CaLa3Al8 (P3m1)

This crystal was built from SrLa3Al8 (P3m1) by replacing Sr by Ca.

Structure relaxed by r2SCAN in a DFT program. Relaxed separately: PBEsol.

Computing times, on virtual CPUs of a shared AMD EPYC server
Method | k-points | One run
r2SCAN | 7×7×4 | 89 s on 1 CPU
PBEsol | 7×7×4 | 40 s on 1 CPU
r2SCAN+SOC | 7×7×4 | 2.2 min on 1 CPU
HSEsol | 7×7×4 | 68 s on 6 CPUs
One run is the wall time to compute the 12-atom cell from scratch, at fixed geometry with those k-points, plus any analysis of its bands, orbitals and charges, which differs between methods.

The resistivity is only the part that phonons cause in a perfect, ordered crystal, by the Boltzmann equation with harmonic phonons and no thermal expansion. In tests, half of 74 compounds measured 1.1 to 2 times r2SCAN's value, or 1.2 to 2.1 times PBEsol's, in part from their defects. A quarter measured more, carbides often several times as much, and a few about a third less than was computed. The mean over directions is the inverse of the mean conductivity, and is near a polycrystal's value.

{"space_group": "P3m1 (No. 156)", "abc_angstrom": [5.736, 5.736, 9.348], "angles": [90, 90, 120], "sites": [["Al", "1c", 0.6667, 0.3333, 0.4292], ["Al", "1c", 0.6667, 0.3333, 0.9344], ["Al", "3d", 0.0079, 0.5039, 0.1823], ["Al", "3d", 0.3265, 0.1632, 0.6839], ["Ca", "1a", 0, 0, 0.0001], ["La", "1a", 0, 0, 0.3659], ["La", "1b", 0.3333, 0.6667, 0.5059], ["La", "1b", 0.3333, 0.6667, 0.8656]]}

Formation energy (eV/atom): r2SCAN gives −0.475, PBEsol gives −0.442
Volume per atom (Å³): r2SCAN gives 22.20, PBEsol gives 21.66
Resistivity from phonons at 300 K (mean over directions), in μΩ cm: r2SCAN gives 66.6, PBEsol gives 66.4
Bulk modulus (GPa): PBEsol gives 67

It has no band gap in r2SCAN, and the states at the Fermi level are mainly Al p and La d. It has none in HSEsol either.

At 0 K, r2SCAN finds no imaginary vibration in a supercell of 96 atoms.